Relaxed structures: Ti3SiO8

Biaxial strain was applied to Ti3SiO8 in the (001) plane. Positive strain is tensile. Indices refer to the conventional cell of the ordered crystal (P2/m). The atoms and the rest of the lattice relaxed, so that the only stress is the imposed one.

Ti3SiO8 (P2/m), relaxed in PBEsol (VASP):
{"group": "P2/m", "cell": {"a": 4.491, "b": 2.873, "c": 9.052, "beta": 90.55}, "sites": [["O", "2m", 0.1824, 0, 0.4101], ["O", "2m", 0.2016, 0, 0.9016], ["O", "2n", 0.2836, 0.5, 0.6381], ["O", "2n", 0.3056, 0.5, 0.162], ["Si", "1f", 0, 0.5, 0.5], ["Ti", "1b", 0, 0.5, 0], ["Ti", "2m", 0.4981, 0, 0.2621]]}

Ti3SiO8 (P2/m), -1.2% biaxial strain in the (001) plane, relaxed in PBEsol (VASP):
{"group": "P2/m", "cell": {"a": 4.437, "b": 2.838, "c": 9.177, "beta": 90.46}, "sites": [["O", "2m", 0.1879, 0, 0.4132], ["O", "2m", 0.2088, 0, 0.904], ["O", "2n", 0.2791, 0.5, 0.6405], ["O", "2n", 0.2976, 0.5, 0.1645], ["Si", "1f", 0, 0.5, 0.5], ["Ti", "1b", 0, 0.5, 0], ["Ti", "2m", 0.4978, 0, 0.2621]]}

Ti3SiO8 (P2/m), -2.4% biaxial strain in the (001) plane, relaxed in PBEsol (VASP):
{"group": "P2/m", "cell": {"a": 4.383, "b": 2.804, "c": 9.297, "beta": 90.36}, "sites": [["O", "2m", 0.1938, 0, 0.4162], ["O", "2m", 0.2164, 0, 0.9064], ["O", "2n", 0.2742, 0.5, 0.6429], ["O", "2n", 0.2891, 0.5, 0.1669], ["Si", "1f", 0, 0.5, 0.5], ["Ti", "1b", 0, 0.5, 0], ["Ti", "2m", 0.4975, 0, 0.262]]}

Ti3SiO8 (P2/m), -3.6% biaxial strain in the (001) plane, relaxed in PBEsol (VASP):
{"group": "P2/m", "cell": {"a": 4.33, "b": 2.769, "c": 9.411, "beta": 90.26}, "sites": [["O", "2m", 0.1995, 0, 0.4189], ["O", "2m", 0.2238, 0, 0.9085], ["O", "2n", 0.2695, 0.5, 0.645], ["O", "2n", 0.2808, 0.5, 0.169], ["Si", "1f", 0, 0.5, 0.5], ["Ti", "1b", 0, 0.5, 0], ["Ti", "2m", 0.4971, 0, 0.2619]]}

Ti3SiO8 (P2/m), -3.6% biaxial strain in the (001) plane, other dimensions held, relaxed in PBEsol (VASP):
{"group": "P2/m", "cell": {"a": 4.33, "b": 2.769, "c": 9.052, "beta": 90.53}, "sites": [["O", "2m", 0.1993, 0, 0.4178], ["O", "2m", 0.227, 0, 0.9093], ["O", "2n", 0.2669, 0.5, 0.6461], ["O", "2n", 0.2784, 0.5, 0.169], ["Si", "1f", 0, 0.5, 0.5], ["Ti", "1b", 0, 0.5, 0], ["Ti", "2m", 0.498, 0, 0.2612]]}
